Crystal record: Co2HfSiGe (P4/mmm)

Co2HfSiGe was built from Co2HfSi2 (I4/mmm) by making a 2 + 2 superlattice of Si and Ge (001) planes.

VASP relaxed the cell in r2SCAN, with PBE PAW potentials (Si, Co, Ge_d, Hf_pv), a 500 eV cutoff, Gaussian smearing of 0.1 eV. A copy was also relaxed with PBEsol (VASP), the machine-learned potential MACE-MPA-0 and BEEF-vdW (VASP).

Computing times, on virtual CPUs of a shared Intel Xeon server
Method | k-points | One run
r2SCAN (VASP) | 8×8×3 | not given
PBEsol (VASP) | 8×8×3 | not given
BEEF-vdW (VASP) | 8×8×3 | not given
MACE-MPA-0 | n/a | under 1 s on 1 CPU
PBEsol+DMFT (w2dynamics) | 10×10×4 | 8.4 min on 8 CPUs
One run is the wall time to compute the 10-atom cell from scratch, at fixed geometry with those k-points, plus any analysis of its bands, orbitals and charges, which differs between methods. DMFT's k-points and times are for primitive cells, which can have fewer atoms, and one run covers its bands and all the iterations of its loop.

The properties listed below are for a state with no moment on Co. BEEF-vdW is a GGA with nonlocal correlation for dispersion forces, fitted with surface chemistry in mind. The density of states is a broadened average over interpolated bands, and can be 20% or more from the value at the Fermi level itself.

Tetragonal, P4/mmm (No. 123), with a = 3.734 Å, c = 9.747 Å
Ge 2g (0, 0, 0.376)
Si 2h (1/2, 1/2, 0.119)
Co 4i (0, 1/2, 0.241)
Hf 1a (0, 0, 0), 1d (1/2, 1/2, 1/2)

At 0 K, MACE-MPA-0 finds no imaginary vibration in a supercell of 40 atoms.

Property | r2SCAN | PBEsol | MACE-MPA-0 | BEEF-vdW
Formation energy (eV/atom) | −0.533 | −0.663 | −0.591 | −0.536
Volume per atom (Å³) | 13.59 | 13.48 | 14.06 | 13.97
Bulk modulus (GPa) | n/a | n/a | 181 | n/a
Density of states within 0.4 eV of E_F (states/eV per atom) | 0.54 | 0.62 | n/a | 0.64

It has no band gap in r2SCAN, and the states at the Fermi level are mainly Co d and Hf d. Dynamical mean-field theory (PBEsol+DMFT in w2dynamics; U = 7.3 eV and J = 0.88 eV on Co d) describes the paramagnet at 600 K. Such results depend on U and J. The paramagnet is a Fermi liquid. It has a mass enhancement of 1.3 and no large unscreened d moment.